Computed properties of TiMoN (Imma)

The starting structure is that of Mo2N (I4_1/amd), with 1/2 of the Mo replaced by Ti in one ordered arrangement.

The DFT code relaxed the cell in PBEsol, with the DFT code's soft PAW datasets, plane waves to 420 eV, Gaussian smearing of 0.1 eV. A copy was also relaxed with the machine-learned potential MACE-MPA-0.

Computing times, on virtual CPUs of a shared Intel Xeon (Granite Rapids) server
Method | k-points | One run
PBEsol | 12×12×12 | 73 s on 2 CPUs
r2SCAN | 12×12×12 | 86 s on 2 CPUs
MACE-MPA-0 | n/a | under 1 s on 1 CPU
One run is the wall time to compute the 6-atom cell from scratch, at fixed geometry with those k-points, plus any analysis of its bands, orbitals and charges, which differs between methods.

The density of states is a broadened average over interpolated bands, and can be 20% or more from the value at the Fermi level itself.

Orthorhombic, Imma (No. 74), with a = 4.140 Å, b = 4.252 Å, c = 8.030 Å
N 4e (0, 1/4, 0.626)
Ti 4e (0, 3/4, 0.127)
Mo 4e (0, 1/4, 0.366)

Property | PBEsol | MACE-MPA-0
Formation energy (eV/atom) | −0.957 | −0.895
Volume per atom (Å³) | 11.78 | 12.16
Bulk modulus (GPa) | 233 | 224
Density of states at E_F (states/eV per atom) | 0.60 | n/a
Shear modulus (GPa) | 113 | 91
Highest phonon at Γ (cm⁻¹) | 639 | 520

It has no band gap in PBEsol, and the states at the Fermi level are mainly Mo d and Ti d.

At 0 K, PBEsol finds no imaginary vibration at the zone centre.